Relaxed structures: BaPbO2

In BaPbO2, every Ba atom was replaced by Ca or Sr. Each began in the structure of BaPbO2, and the atoms and the lattice relaxed within its symmetry.

BaPbO2 (Pma2), unstable to distortion according to a learned potential, relaxed in PBEsol (VASP):
{"group": "Pma2", "cell": {"a": 5.171, "b": 5.569, "c": 5.428}, "sites": [["Ba", "2c", 0.25, 0.2505, 0.2678], ["O", "2c", 0.25, 0.3367, 0.7736], ["O", "2c", 0.25, 0.7585, 0.1832], ["Pb", "2c", 0.25, 0.7361, 0.7754]]}

BaPbO2 (Pma2), unstable to distortion according to a learned potential, relaxed in revPBE+D3(BJ) (CP2K):
{"group": "Pma2", "cell": {"a": 5.305, "b": 5.641, "c": 5.517}, "sites": [["Ba", "2c", 0.25, 0.2492, 0.2677], ["O", "2c", 0.25, 0.3329, 0.7693], ["O", "2c", 0.25, 0.7549, 0.1868], ["Pb", "2c", 0.25, 0.7351, 0.7762]]}

CaPbO2 (Pmma), relaxed in PBEsol (VASP):
{"group": "Pmma", "cell": {"a": 4.853, "b": 4.932, "c": 5.314}, "sites": [["Ca", "2f", 0.25, 0.5, 0.2801], ["O", "2e", 0.25, 0, 0.3333], ["O", "2f", 0.25, 0.5, 0.7228], ["Pb", "2e", 0.25, 0, 0.7596]]}

CaPbO2 (Pmma), relaxed in revPBE+D3(BJ) (CP2K):
{"group": "Pmma", "cell": {"a": 4.937, "b": 5.002, "c": 5.23}, "sites": [["Ca", "2f", 0.25, 0.5, 0.2692], ["O", "2e", 0.25, 0, 0.3227], ["O", "2f", 0.25, 0.5, 0.7386], ["Pb", "2e", 0.25, 0, 0.7629]]}

SrPbO2 (Pma2), relaxed in revPBE+D3(BJ) (CP2K):
{"group": "Pma2", "cell": {"a": 5.136, "b": 5.362, "c": 5.202}, "sites": [["O", "2c", 0.25, 0.3213, 0.7584], ["O", "2c", 0.25, 0.7506, 0.2227], ["Pb", "2c", 0.25, 0.7498, 0.7627], ["Sr", "2c", 0.25, 0.2547, 0.2561]]}

SrPbO2 (Pma2), held on the lattice of BaPbO2, relaxed in PBEsol (VASP):
{"group": "Pma2", "cell": {"a": 5.17, "b": 5.569, "c": 5.428}, "sites": [["O", "2c", 0.25, 0.3294, 0.7746], ["O", "2c", 0.25, 0.7385, 0.2011], ["Pb", "2c", 0.25, 0.7326, 0.7777], ["Sr", "2c", 0.25, 0.2619, 0.2466]]}

SrPbO2 (Pma2), held on the lattice of BaPbO2, relaxed in revPBE+D3(BJ) (CP2K):
{"group": "Pma2", "cell": {"a": 5.306, "b": 5.639, "c": 5.517}, "sites": [["O", "2c", 0.25, 0.3249, 0.7735], ["O", "2c", 0.25, 0.7483, 0.202], ["Pb", "2c", 0.25, 0.7326, 0.7767], ["Sr", "2c", 0.25, 0.2555, 0.2478]]}
